Relaxed structures: SnPt2O6

In SnPt2O6, a fraction x of the Pt atoms was replaced by Ir. Every composition used one cell of 9 atoms with 2 of these sites, and the atoms and the lattice relaxed.

SnPt2O6 (C2/m), relaxed in r2SCAN+D3(BJ) (VASP):
{"group": "C2/m", "cell": {"a": 12.376, "b": 3.159, "c": 5.594, "beta": 92.11}, "sites": [["O", "4i", 0.0071, 0.5, 0.2437], ["O", "4i", 0.1655, 0, 0.1089], ["O", "4i", 0.1728, 0, 0.5697], ["Pt", "4i", 0.1668, 0.5, 0.3375], ["Sn", "2a", 0, 0, 0]]}

SnPt2O6 (C2/m), relaxed in LDA (SIESTA):
{"group": "C2/m", "cell": {"a": 12.105, "b": 3.152, "c": 5.471, "beta": 90.51}, "sites": [["O", "4i", 0.0076, 0.5, 0.7464], ["O", "4i", 0.1703, 0, 0.8894], ["O", "4i", 0.171, 0, 0.4261], ["Pt", "4i", 0.1673, 0.5, 0.6608], ["Sn", "2a", 0, 0, 0]]}

SnIrPtO6 (Cm), spin-polarized, relaxed in rev-vdW-DF2 (VASP):
{"group": "Cm", "cell": {"a": 12.492, "b": 3.186, "c": 5.653, "beta": 92.01}, "sites": [["Ir", "2a", 0.1676, 0.5, 0.3359], ["O", "2a", 0.008, 0.5, 0.2464], ["O", "2a", 0.1648, 0, 0.1142], ["O", "2a", 0.1763, 0, 0.5584], ["O", "2a", 0.3269, 0.5, 0.4331], ["O", "2a", 0.3326, 0.5, 0.8899], ["O", "2a", 0.492, 0, 0.7556], ["Pt", "2a", 0.3334, 0, 0.6633], ["Sn", "2a", 0.4985, 0.5, 0.0033]]}

SnIrPtO6 (Cm), spin-polarized, relaxed in LDA (SIESTA) (doubtful):
{"group": "Cm", "cell": {"a": 12.102, "b": 3.159, "c": 5.436, "beta": 91.48}, "sites": [["Ir", "2a", 0.332, 0, 0.3369], ["O", "2a", 0.0076, 0.5, 0.7467], ["O", "2a", 0.1712, 0, 0.4268], ["O", "2a", 0.1715, 0, 0.8913], ["O", "2a", 0.3251, 0.5, 0.563], ["O", "2a", 0.332, 0.5, 0.1136], ["O", "2a", 0.4917, 0, 0.256], ["Pt", "2a", 0.167, 0.5, 0.6617], ["Sn", "2a", 0.0019, 0, 0.004]]}

SnIr2O6 (C2/m), relaxed in rev-vdW-DF2 (VASP):
{"group": "C2/m", "cell": {"a": 12.385, "b": 3.195, "c": 5.687, "beta": 91.64}, "sites": [["Ir", "4i", 0.1663, 0.5, 0.3335], ["O", "4i", 0.0071, 0.5, 0.2451], ["O", "4i", 0.1671, 0, 0.1121], ["O", "4i", 0.178, 0, 0.5529], ["Sn", "2a", 0, 0, 0]]}
